Relaxed structures: Cs2NiCl5

In Cs2NiCl5, a fraction x of the Cs atoms was replaced by Rb. Every composition used one cell of 8 atoms with 2 of these sites, and the atoms and the lattice relaxed.

Cs2NiCl5 (I4mm), spin-polarized, relaxed in r2SCAN (VASP):
{"group": "I4mm", "cell": {"a": 7.283, "c": 9.946}, "sites": [["Cl", "2a", 0, 0, 0.0086], ["Cl", "8c", 0.2134, 0.2134, 0.7473], ["Cs", "4b", 0, 0.5, 0.4992], ["Ni", "2a", 0, 0, 0.7768]]}

Cs2NiCl5 (I4mm), spin-polarized, relaxed in SOGGA (VASP):
{"group": "I4mm", "cell": {"a": 7.176, "c": 9.71}, "sites": [["Cl", "2a", 0, 0, 0.01], ["Cl", "8c", 0.2137, 0.2137, 0.7475], ["Cs", "4b", 0, 0.5, 0.4987], ["Ni", "2a", 0, 0, 0.7753]]}

CsRbNiCl5 (Imm2), spin-polarized, relaxed in PBEsol (GPAW):
{"group": "Imm2", "cell": {"a": 7.008, "b": 7.194, "c": 9.504}, "sites": [["Cl", "2a", 0, 0, 0.9847], ["Cl", "8e", 0.2195, 0.2144, 0.2535], ["Cs", "2b", 0, 0.5, 0.0051], ["Ni", "2a", 0, 0, 0.2251], ["Rb", "2b", 0, 0.5, 0.4985]]}

CsRbNiCl5 (Imm2), spin-polarized, relaxed in SOGGA (VASP):
{"group": "Imm2", "cell": {"a": 6.989, "b": 7.17, "c": 9.497}, "sites": [["Cl", "2a", 0, 0, 0.9855], ["Cl", "8e", 0.2192, 0.2141, 0.2532], ["Cs", "2b", 0, 0.5, 0.005], ["Ni", "2a", 0, 0, 0.225], ["Rb", "2b", 0, 0.5, 0.4988]]}
